Relaxed structures: Ti

Films of Ti with (11-20) faces were cut to different thicknesses. Each has the bulk's composition, and bare surfaces. The in-plane lattice was held at the bulk's, and all atoms relaxed.

The (11-20) surface of Ti (P6/mmm), 4.5 Å film, relaxed in PBEsol (Quantum ESPRESSO):
6
Lattice="2.7995 0 0 0 7.8196 0 0 0 15.254" pbc="T T F"
Ti 1.4 1.38 6.461
Ti 1.4 6.439 6.461
Ti 0 3.91 6.974
Ti 0 0 8.28
Ti 1.4 2.529 8.793
Ti 1.4 5.29 8.793
